Relaxed structures: Ti2Nb2C3N

In Ti2Nb2C3N, every Nb atom was replaced by V, Mo or Ru. Each began in the structure of Ti2Nb2C3N, and the atoms and the lattice relaxed within its symmetry.

Ti2Nb2C3N (Cmmm), relaxed in PBEsol (our DFT code):
{"group": "Cmmm", "cell": {"a": 6.179, "b": 8.711, "c": 3.081}, "sites": [["C", "2c", 0, 0.5, 0.5], ["C", "4e", 0.25, 0.25, 0], ["N", "2d", 0, 0, 0.5], ["Nb", "4g", 0.2424, 0.5, 0], ["Ti", "4j", 0, 0.2482, 0.5]]}

Ti2Nb2C3N (Cmmm), relaxed in AM05 (VASP):
{"group": "Cmmm", "cell": {"a": 6.198, "b": 8.723, "c": 3.088}, "sites": [["C", "2c", 0, 0.5, 0.5], ["C", "4e", 0.25, 0.25, 0], ["N", "2d", 0, 0, 0.5], ["Nb", "4g", 0.2418, 0.5, 0], ["Ti", "4j", 0, 0.2479, 0.5]]}

Ti2Nb2C3N (Cmmm), relaxed in BEEF-vdW (VASP):
{"group": "Cmmm", "cell": {"a": 6.241, "b": 8.787, "c": 3.108}, "sites": [["C", "2c", 0, 0.5, 0.5], ["C", "4e", 0.25, 0.25, 0], ["N", "2d", 0, 0, 0.5], ["Nb", "4g", 0.2409, 0.5, 0], ["Ti", "4j", 0, 0.2483, 0.5]]}

Ti2Nb2C3N (Cmmm), relaxed in HSE12s (our DFT code):
{"group": "Cmmm", "cell": {"a": 6.176, "b": 8.699, "c": 3.077}, "sites": [["C", "2c", 0, 0.5, 0.5], ["C", "4e", 0.25, 0.25, 0], ["N", "2d", 0, 0, 0.5], ["Nb", "4g", 0.2404, 0.5, 0], ["Ti", "4j", 0, 0.2478, 0.5]]}

Ti2Nb2C3N (Cmmm), relaxed in HSE06 (our DFT code):
{"group": "Cmmm", "cell": {"a": 6.189, "b": 8.714, "c": 3.084}, "sites": [["C", "2c", 0, 0.5, 0.5], ["C", "4e", 0.25, 0.25, 0], ["N", "2d", 0, 0, 0.5], ["Nb", "4g", 0.2403, 0.5, 0], ["Ti", "4j", 0, 0.2476, 0.5]]}

Ti2V2C3N (Cmmm), relaxed in PBEsol (our DFT code):
{"group": "Cmmm", "cell": {"a": 5.973, "b": 8.309, "c": 2.974}, "sites": [["C", "2c", 0, 0.5, 0.5], ["C", "4e", 0.25, 0.25, 0], ["N", "2d", 0, 0, 0.5], ["Ti", "4j", 0, 0.2417, 0.5], ["V", "4g", 0.2318, 0.5, 0]]}

Ti2V2C3N (Cmmm), relaxed in BEEF-vdW (VASP):
{"group": "Cmmm", "cell": {"a": 6.042, "b": 8.395, "c": 3.008}, "sites": [["C", "2c", 0, 0.5, 0.5], ["C", "4e", 0.25, 0.25, 0], ["N", "2d", 0, 0, 0.5], ["Ti", "4j", 0, 0.2412, 0.5], ["V", "4g", 0.23, 0.5, 0]]}

Ti2V2C3N (Cmmm), relaxed in HSE12s (our DFT code):
{"group": "Cmmm", "cell": {"a": 5.971, "b": 8.276, "c": 2.968}, "sites": [["C", "2c", 0, 0.5, 0.5], ["C", "4e", 0.25, 0.25, 0], ["N", "2d", 0, 0, 0.5], ["Ti", "4j", 0, 0.2393, 0.5], ["V", "4g", 0.2259, 0.5, 0]]}

Ti2V2C3N (Cmmm), relaxed in HSE06 (our DFT code):
{"group": "Cmmm", "cell": {"a": 5.988, "b": 8.3, "c": 2.977}, "sites": [["C", "2c", 0, 0.5, 0.5], ["C", "4e", 0.25, 0.25, 0], ["N", "2d", 0, 0, 0.5], ["Ti", "4j", 0, 0.2395, 0.5], ["V", "4g", 0.2265, 0.5, 0]]}

Ti2Mo2C3N (Cmmm), relaxed in PBEsol (our DFT code):
{"group": "Cmmm", "cell": {"a": 6.084, "b": 8.506, "c": 3.076}, "sites": [["C", "2c", 0, 0.5, 0.5], ["C", "4e", 0.25, 0.25, 0], ["Mo", "4g", 0.2262, 0.5, 0], ["N", "2d", 0, 0, 0.5], ["Ti", "4j", 0, 0.245, 0.5]]}

Ti2Mo2C3N (Cmmm), relaxed in BEEF-vdW (VASP):
{"group": "Cmmm", "cell": {"a": 6.156, "b": 8.58, "c": 3.113}, "sites": [["C", "2c", 0, 0.5, 0.5], ["C", "4e", 0.25, 0.25, 0], ["Mo", "4g", 0.2235, 0.5, 0], ["N", "2d", 0, 0, 0.5], ["Ti", "4j", 0, 0.2443, 0.5]]}

Ti2Mo2C3N (Cmmm), relaxed in HSE12s (our DFT code):
{"group": "Cmmm", "cell": {"a": 6.075, "b": 8.49, "c": 3.071}, "sites": [["C", "2c", 0, 0.5, 0.5], ["C", "4e", 0.25, 0.25, 0], ["Mo", "4g", 0.2214, 0.5, 0], ["N", "2d", 0, 0, 0.5], ["Ti", "4j", 0, 0.2438, 0.5]]}

Ti2Mo2C3N (Cmmm), relaxed in HSE06 (our DFT code):
{"group": "Cmmm", "cell": {"a": 6.09, "b": 8.511, "c": 3.078}, "sites": [["C", "2c", 0, 0.5, 0.5], ["C", "4e", 0.25, 0.25, 0], ["Mo", "4g", 0.222, 0.5, 0], ["N", "2d", 0, 0, 0.5], ["Ti", "4j", 0, 0.2446, 0.5]]}

Ti2Ru2C3N (Cmmm), unstable to distortion according to a learned potential, relaxed in PBEsol (our DFT code):
{"group": "Cmmm", "cell": {"a": 6.11, "b": 8.471, "c": 3.055}, "sites": [["C", "2c", 0, 0.5, 0.5], ["C", "4e", 0.25, 0.25, 0], ["N", "2d", 0, 0, 0.5], ["Ru", "4g", 0.2118, 0.5, 0], ["Ti", "4j", 0, 0.2308, 0.5]]}

Ti2Ru2C3N (Cmmm), unstable to distortion according to a learned potential, relaxed in AM05 (VASP):
{"group": "Cmmm", "cell": {"a": 6.1, "b": 8.453, "c": 3.057}, "sites": [["C", "2c", 0, 0.5, 0.5], ["C", "4e", 0.25, 0.25, 0], ["N", "2d", 0, 0, 0.5], ["Ru", "4g", 0.2119, 0.5, 0], ["Ti", "4j", 0, 0.2314, 0.5]]}

Ti2Ru2C3N (Cmmm), unstable to distortion according to a learned potential, relaxed in BEEF-vdW (VASP):
{"group": "Cmmm", "cell": {"a": 6.194, "b": 8.597, "c": 3.085}, "sites": [["C", "2c", 0, 0.5, 0.5], ["C", "4e", 0.25, 0.25, 0], ["N", "2d", 0, 0, 0.5], ["Ru", "4g", 0.2102, 0.5, 0], ["Ti", "4j", 0, 0.2291, 0.5]]}

Ti2Ru2C3N (Cmmm), unstable to distortion according to a learned potential, relaxed in HSE12s (our DFT code):
{"group": "Cmmm", "cell": {"a": 5.934, "b": 8.745, "c": 3.041}, "sites": [["C", "2c", 0, 0.5, 0.5], ["C", "4e", 0.25, 0.25, 0], ["N", "2d", 0, 0, 0.5], ["Ru", "4g", 0.2148, 0.5, 0], ["Ti", "4j", 0, 0.2258, 0.5]]}

Ti2Ru2C3N (Cmmm), unstable to distortion according to a learned potential, relaxed in HSE06 (our DFT code):
{"group": "Cmmm", "cell": {"a": 6.03, "b": 8.746, "c": 3.017}, "sites": [["C", "2c", 0, 0.5, 0.5], ["C", "4e", 0.25, 0.25, 0], ["N", "2d", 0, 0, 0.5], ["Ru", "4g", 0.2124, 0.5, 0], ["Ti", "4j", 0, 0.225, 0.5]]}

Ti2Ru2C3N (Cmmm), held on the lattice of Ti2Nb2C3N, relaxed in r2SCAN (our DFT code):
{"group": "Cmmm", "cell": {"a": 6.226, "b": 8.773, "c": 3.102}, "sites": [["C", "2c", 0, 0.5, 0.5], ["C", "4e", 0.25, 0.25, 0], ["N", "2d", 0, 0, 0.5], ["Ru", "4g", 0.2074, 0.5, 0], ["Ti", "4j", 0, 0.2239, 0.5]]}

Ti2Ru2C3N (Cmmm), held on the lattice of Ti2Nb2C3N, relaxed in PBEsol (our DFT code):
{"group": "Cmmm", "cell": {"a": 6.179, "b": 8.711, "c": 3.081}, "sites": [["C", "2c", 0, 0.5, 0.5], ["C", "4e", 0.25, 0.25, 0], ["N", "2d", 0, 0, 0.5], ["Ru", "4g", 0.2096, 0.5, 0], ["Ti", "4j", 0, 0.2256, 0.5]]}

Ti2Ru2C3N (Cmmm), held on the lattice of Ti2Nb2C3N, relaxed in BEEF-vdW (VASP):
{"group": "Cmmm", "cell": {"a": 6.241, "b": 8.787, "c": 3.108}, "sites": [["C", "2c", 0, 0.5, 0.5], ["C", "4e", 0.25, 0.25, 0], ["N", "2d", 0, 0, 0.5], ["Ru", "4g", 0.2086, 0.5, 0], ["Ti", "4j", 0, 0.225, 0.5]]}

Ti2Ru2C3N (Cmmm), held on the lattice of Ti2Nb2C3N, relaxed in HSE12s (our DFT code):
{"group": "Cmmm", "cell": {"a": 6.176, "b": 8.699, "c": 3.077}, "sites": [["C", "2c", 0, 0.5, 0.5], ["C", "4e", 0.25, 0.25, 0], ["N", "2d", 0, 0, 0.5], ["Ru", "4g", 0.2082, 0.5, 0], ["Ti", "4j", 0, 0.2247, 0.5]]}

Ti2Ru2C3N (Cmmm), held on the lattice of Ti2Nb2C3N, relaxed in HSE06 (our DFT code):
{"group": "Cmmm", "cell": {"a": 6.189, "b": 8.714, "c": 3.084}, "sites": [["C", "2c", 0, 0.5, 0.5], ["C", "4e", 0.25, 0.25, 0], ["N", "2d", 0, 0, 0.5], ["Ru", "4g", 0.2074, 0.5, 0], ["Ti", "4j", 0, 0.2247, 0.5]]}
